Relaxed structures: SiO2

Biaxial strain was applied to SiO2 in the (001) plane. Positive strain is tensile. The atoms and the rest of the lattice relaxed, so that the only stress is the imposed one.

SiO2 (I-42d), -3% biaxial strain in the (001) plane, relaxed in r2SCAN (VASP) (doubtful):
{"group": "I-42d", "cell": {"a": 4.816, "c": 7.406}, "sites": [["O", "8d", 0.1131, 0.25, 0.125], ["Si", "4a", 0, 0, 0]]}

SiO2 (I-42d), -3% biaxial strain in the (001) plane, relaxed in PBEsol (Quantum ESPRESSO):
{"group": "I-42d", "cell": {"a": 4.829, "c": 7.422}, "sites": [["O", "8d", 0.1156, 0.25, 0.125], ["Si", "4a", 0, 0, 0]]}

SiO2 (I-42d), -1.5% biaxial strain in the (001) plane, relaxed in r2SCAN (VASP):
{"group": "I-42d", "cell": {"a": 4.89, "c": 7.363}, "sites": [["O", "8d", 0.1043, 0.25, 0.125], ["Si", "4a", 0, 0, 0]]}

SiO2 (I-42d), -1.5% biaxial strain in the (001) plane, relaxed in PBEsol (Quantum ESPRESSO):
{"group": "I-42d", "cell": {"a": 4.904, "c": 7.379}, "sites": [["O", "8d", 0.1069, 0.25, 0.125], ["Si", "4a", 0, 0, 0]]}

SiO2 (I-42d), +3% biaxial strain in the (001) plane, relaxed in r2SCAN (VASP) (doubtful):
{"group": "I-42d", "cell": {"a": 5.114, "c": 7.252}, "sites": [["O", "8d", 0.0738, 0.25, 0.125], ["Si", "4a", 0, 0, 0]]}

SiO2 (I-42d), +3% biaxial strain in the (001) plane, relaxed in PBEsol (Quantum ESPRESSO):
{"group": "I-42d", "cell": {"a": 5.128, "c": 7.269}, "sites": [["O", "8d", 0.0769, 0.25, 0.125], ["Si", "4a", 0, 0, 0]]}

SiO2 (I-42d), +3% biaxial strain in the (001) plane, other dimensions held, relaxed in r2SCAN (VASP):
{"group": "I-42d", "cell": {"a": 5.114, "c": 7.324}, "sites": [["O", "8d", 0.0697, 0.25, 0.125], ["Si", "4a", 0, 0, 0]]}

SiO2 (I-42d), +3% biaxial strain in the (001) plane, other dimensions held, relaxed in PBEsol (Quantum ESPRESSO):
{"group": "I-42d", "cell": {"a": 5.128, "c": 7.339}, "sites": [["O", "8d", 0.0731, 0.25, 0.125], ["Si", "4a", 0, 0, 0]]}
